Relaxed structures: NaNbO3

Films of NaNbO3 with (11-20) faces were cut to different thicknesses. Each has the bulk's composition, and bare surfaces. The in-plane lattice was held at the bulk's, and all atoms relaxed.

The (11-20) surface of NaNbO3 (R3c), 5.5 Å film, relaxed in PBEsol (VASP):
20
Lattice="7.8119 0.0009 0 -0.0986 5.5575 0 0 0 18.1638" pbc="T T F"
O 3.887 1.445 6.91
O 0.011 3.988 6.911
Na 1.9 5.495 7.165
Na 5.805 5.499 7.181
O 0.016 0.961 8.073
O 3.882 4.471 8.073
Nb 3.898 2.55 8.306
Nb -0.001 2.882 8.306
O 1.949 2.715 8.542
O 5.855 2.716 8.482
O 1.9 5.494 9.622
O 5.806 5.494 9.682
Nb 0.049 0.103 9.858
Nb 3.849 5.329 9.858
O 3.931 1.692 10.091
O -0.033 3.739 10.091
Na 1.949 2.716 10.999
Na 5.854 2.72 10.983
O 0.06 1.209 11.253
O 3.838 4.224 11.254

The (11-20) surface of NaNbO3 (R3c), 11.0 Å film, relaxed in PBEsol (VASP):
40
Lattice="7.8119 0.0009 0 -0.0986 5.5575 0 0 0 23.6532" pbc="T T F"
O 3.849 1.048 6.704
O -0.017 4.39 6.705
Na 5.804 5.53 7.324
Na 1.9 5.461 7.481
O 5.855 2.669 7.565
O 1.948 2.764 7.747
Nb 3.907 2.42 7.845
Nb -0.033 3.016 7.845
O -0.015 1.028 8.717
O 3.98 4.407 8.714
O 3.974 1.595 9.48
O 7.683 3.838 9.481
Nb 0.055 0.166 10.39
Nb 3.874 5.264 10.39
O 1.909 5.466 10.369
Na 1.944 2.743 10.53
Na 5.853 2.692 10.612
O 5.815 5.52 10.595
O 0.1 1.662 11.514
O 3.831 3.766 11.512
O 3.88 0.987 12.141
O 0.051 4.441 12.139
Na 5.804 5.471 13.041
O 5.864 2.741 13.059
Na 1.895 5.521 13.123
Nb 3.923 2.485 13.263
O 1.958 2.687 13.284
Nb 0.006 2.945 13.263
O 7.733 1.059 14.173
O 3.925 4.374 14.173
O 4.029 1.629 14.939
O -0.064 3.806 14.937
Nb 0.016 0.237 15.808
Nb 3.858 5.198 15.808
O 1.898 5.543 15.906
O 5.806 5.448 16.088
Na 1.95 2.683 16.172
Na 5.853 2.752 16.33
O 0.032 1.611 16.948
O 3.8 3.827 16.95
